Computed properties of RbAlSe2 (R-3m)

This crystal was modelled from NaAlSe2 (R-3m) by replacing Na by Rb.

How was it computed?
We optimised the atoms and lattice with plane-wave r2SCAN in VASP, keeping the symmetry. We then ran the hybrid HSE06 (VASP) on the result.

Computing times, on virtual CPUs of a shared Intel Xeon server
Method | k-points | One run
r2SCAN (VASP) | 8×8×8 | 1.8 min on 1 CPU
SCAN (VASP) | 8×8×8 | 1.7 min on 1 CPU
LC-ωPBE (VASP) | 5×5×5 | 2.8 min on 8 CPUs
HSE06 (VASP) | 5×5×5 | 2 min on 8 CPUs
One run is the wall time to compute the 4-atom cell from scratch, at fixed geometry with those k-points, plus any analysis of its bands, orbitals and charges, which differs between methods.

For the thermal conductivity, force constants were fitted to randomly displaced supercells, with k-meshes of their own, for the phonons' Boltzmann equation with three-phonon, four-phonon and isotope scattering. The crystal is perfect, ordered and at its 0 K volume, and conduction and scattering by electrons are left out. With r2SCAN or PBEsol, half of about 90 measured crystals came within a fifth and nine in ten within a factor of 2, not counting the softest and most anharmonic, for which no value is given. Heat that tunnels between modes is added, by Wigner's formula. Where no program gave Born charges under r2SCAN, PBEsol's were used, which in eleven tests changed a value by up to 4%. A learned potential lacks long-range dipole forces, and is typically 10 to 25% from DFT.

Where are the atoms?
The crystal is trigonal (R-3m). Its primitive cell in extended XYZ format, in Å:
4
Lattice="-3.8437 0 0 1.9218 -3.3287 0 1.9218 1.1096 7.8656" pbc="T T T"
Rb 0 0 0
Al 1.922 -1.11 3.933
Se 0 0 5.308
Se 0 -2.219 2.558

What is known of its stability?
At 0 K, r2SCAN finds no imaginary vibration at the zone centre.

What does the calculation predict?
Property | Method and value
Band gap (eV) | r2SCAN gives 2.33, HSE06 gives 2.67
Formation energy (eV/atom) | r2SCAN gives −1.150
Volume per atom (Å³) | r2SCAN gives 25.16
Mean lattice thermal conductivity at 300 K (W/(m K)) | r2SCAN gives 2.46

In r2SCAN the gap is indirect; the valence edge is mainly Se p. LC-ωPBE typically makes a semiconductor's gap 4.5 eV too wide. The hybrid LC-ωPBE in the program VASP disagrees on the band gap, giving 7.45 eV.